Relaxed structures: Sc4InC2S

Films of Sc4InC2S with (11-20) faces were cut to different thicknesses. Each has the bulk's composition, and bare surfaces. Indices refer to the conventional cell of the ordered crystal (P-6m2). The in-plane lattice was held at the bulk's, and all atoms relaxed.

Sc4InC2S (P-6m2), relaxed in PBEsol:
{"group": "P-6m2", "cell": {"a": 3.361, "c": 13.54}, "sites": [["C", "2h", "1/3", "2/3", 0.2793], ["In", "1e", "2/3", "1/3", 0], ["S", "1b", 0, 0, 0.5], ["Sc", "2g", 0, 0, 0.1918], ["Sc", "2i", "2/3", "1/3", 0.3713]]}

The (11-20) surface of Sc4InC2S (P-6m2), 5.0 Å film, relaxed in r2SCAN:
24
Lattice="13.6355 0 0 0 5.8856 0 0 0 16.3612" pbc="T T F"
S 6.818 1.405 6.168
Sc 2.517 0.715 6.602
Sc 11.118 0.715 6.602
Sc 4.981 3.119 6.599
Sc 8.654 3.119 6.599
In 0 2.607 6.682
C 3.782 4.926 6.696
C 9.854 4.926 6.696
Sc 5.069 0.111 8.181
Sc 8.567 0.111 8.181
C 3.801 1.982 8.181
C 9.835 1.982 8.181
Sc 2.547 3.894 8.181
Sc 11.089 3.894 8.181
S 6.818 4.104 8.181
In 0 5.602 8.181
In 0 2.607 9.679
C 3.782 4.926 9.665
C 9.854 4.926 9.665
Sc 2.517 0.715 9.759
Sc 11.118 0.715 9.759
Sc 4.981 3.119 9.762
Sc 8.654 3.119 9.762
S 6.818 1.405 10.194

The (11-20) surface of Sc4InC2S (P-6m2), 5.0 Å film, relaxed in PBEsol:
24
Lattice="13.54 0 0 0 5.8218 0 0 0 16.3612" pbc="T T F"
S 6.77 1.343 6.238
Sc 2.507 0.731 6.621
Sc 11.033 0.731 6.621
Sc 4.952 3.067 6.611
Sc 8.588 3.067 6.611
In 0 2.612 6.693
C 3.761 4.875 6.708
C 9.779 4.875 6.708
Sc 5.054 0.103 8.181
Sc 8.486 0.103 8.181
C 3.768 1.956 8.181
C 9.772 1.956 8.181
Sc 2.534 3.867 8.181
Sc 11.006 3.867 8.181
S 6.77 4.024 8.181
In 0 5.559 8.181
Sc 2.507 0.731 9.74
Sc 11.033 0.731 9.74
In 0 2.612 9.668
C 3.761 4.875 9.653
C 9.779 4.875 9.653
Sc 4.952 3.067 9.75
Sc 8.588 3.067 9.75
S 6.77 1.343 10.123

The (11-20) surface of Sc4InC2S (P-6m2), 6.7 Å film, relaxed in r2SCAN:
32
Lattice="13.6355 0 0 0 5.8856 0 0 0 18.0418" pbc="T T F"
S 6.818 1.326 6.157
Sc 2.538 0.757 6.589
Sc 11.098 0.757 6.589
Sc 4.992 3.12 6.621
Sc 8.644 3.12 6.621
In 0 2.587 6.834
C 3.744 4.921 6.817
C 9.891 4.921 6.817
Sc 5.104 0.139 8.018
Sc 8.532 0.139 8.018
C 3.798 1.96 7.976
C 9.837 1.96 7.976
S 6.818 4.081 8.125
In 0 5.646 8.133
Sc 2.572 3.863 8.26
Sc 11.064 3.863 8.26
Sc 2.572 0.92 9.782
Sc 11.064 0.92 9.782
S 6.818 1.138 9.917
In 0 2.703 9.909
Sc 5.104 3.082 10.024
Sc 8.532 3.082 10.024
C 3.798 4.903 10.066
C 9.837 4.903 10.066
C 3.744 1.978 11.225
C 9.891 1.978 11.225
In 0 5.529 11.208
Sc 4.992 0.177 11.421
Sc 8.644 0.177 11.421
Sc 2.538 3.7 11.453
Sc 11.098 3.7 11.453
S 6.818 4.269 11.885

The (11-20) surface of Sc4InC2S (P-6m2), 6.7 Å film, relaxed in PBEsol:
32
Lattice="13.54 0 0 0 5.8218 0 0 0 18.0418" pbc="T T F"
S 6.77 1.289 6.222
Sc 2.528 0.764 6.612
Sc 11.012 0.764 6.612
Sc 4.964 3.077 6.64
Sc 8.576 3.077 6.64
C 3.72 4.868 6.835
C 9.82 4.868 6.835
In 0 2.579 6.89
C 3.774 1.942 8.002
C 9.766 1.942 8.002
Sc 5.073 0.124 8.053
Sc 8.467 0.124 8.053
S 6.77 4.021 8.133
In 0 5.59 8.111
Sc 2.552 3.832 8.278
Sc 10.988 3.832 8.278
Sc 2.552 0.921 9.764
Sc 10.988 0.921 9.764
S 6.77 1.11 9.909
In 0 2.679 9.931
Sc 5.073 3.035 9.989
Sc 8.467 3.035 9.989
C 3.774 4.853 10.04
C 9.766 4.853 10.04
C 3.72 1.957 11.207
C 9.82 1.957 11.207
In 0 5.49 11.151
Sc 4.964 0.166 11.402
Sc 8.576 0.166 11.402
Sc 2.528 3.675 11.43
Sc 11.012 3.675 11.43
S 6.77 4.2 11.819

The (11-20) surface of Sc4InC2S (P-6m2), 8.4 Å film, relaxed in r2SCAN:
40
Lattice="13.6355 0 0 0 5.8856 0 0 0 19.7225" pbc="T T F"
S 6.818 1.349 6.079
Sc 2.542 0.751 6.629
Sc 11.094 0.751 6.629
Sc 4.998 3.087 6.579
Sc 8.638 3.087 6.579
C 3.759 4.917 6.712
C 9.876 4.917 6.712
In 0 2.606 6.9
Sc 5.08 0.066 8.093
Sc 8.555 0.066 8.093
C 3.811 1.97 8.078
C 9.825 1.97 8.078
S 6.818 4.025 8.088
Sc 2.589 3.926 8.206
Sc 11.047 3.926 8.206
In 0 5.707 8.298
Sc 2.616 0.954 9.861
Sc 11.019 0.954 9.861
S 6.818 1.085 9.861
In 0 2.831 9.861
Sc 5.027 2.995 9.861
Sc 8.608 2.995 9.861
C 3.854 4.926 9.861
C 9.782 4.926 9.861
In 0 5.707 11.425
Sc 2.589 3.926 11.517
Sc 11.047 3.926 11.517
Sc 5.08 0.066 11.63
Sc 8.555 0.066 11.63
C 3.811 1.97 11.645
C 9.825 1.97 11.645
S 6.818 4.025 11.634
In 0 2.606 12.822
C 3.759 4.917 13.011
C 9.876 4.917 13.011
Sc 2.542 0.751 13.093
Sc 11.094 0.751 13.093
Sc 4.998 3.087 13.143
Sc 8.638 3.087 13.143
S 6.818 1.349 13.644

The (11-20) surface of Sc4InC2S (P-6m2), 8.4 Å film, relaxed in PBEsol:
40
Lattice="13.54 0 0 0 5.8218 0 0 0 19.7225" pbc="T T F"
S 6.77 1.292 6.168
Sc 4.969 3.041 6.609
Sc 8.571 3.041 6.609
Sc 2.532 0.755 6.655
Sc 11.008 0.755 6.655
C 3.733 4.861 6.739
C 9.807 4.861 6.739
In 0 2.596 6.934
Sc 5.06 0.064 8.113
Sc 8.48 0.064 8.113
C 3.779 1.948 8.088
C 9.761 1.948 8.088
S 6.77 3.962 8.113
Sc 2.578 3.894 8.237
Sc 10.962 3.894 8.237
In 0 5.659 8.309
Sc 2.607 0.959 9.861
Sc 10.933 0.959 9.861
S 6.77 1.061 9.861
In 0 2.809 9.861
Sc 5.008 2.959 9.861
Sc 8.532 2.959 9.861
C 3.832 4.878 9.861
C 9.708 4.878 9.861
In 0 5.659 11.414
Sc 2.578 3.894 11.486
Sc 10.962 3.894 11.486
Sc 5.06 0.064 11.609
Sc 8.48 0.064 11.609
C 3.779 1.948 11.634
C 9.761 1.948 11.634
S 6.77 3.962 11.609
In 0 2.596 12.788
C 3.733 4.861 12.983
C 9.807 4.861 12.983
Sc 2.532 0.755 13.068
Sc 11.008 0.755 13.068
Sc 4.969 3.041 13.114
Sc 8.571 3.041 13.114
S 6.77 1.292 13.555
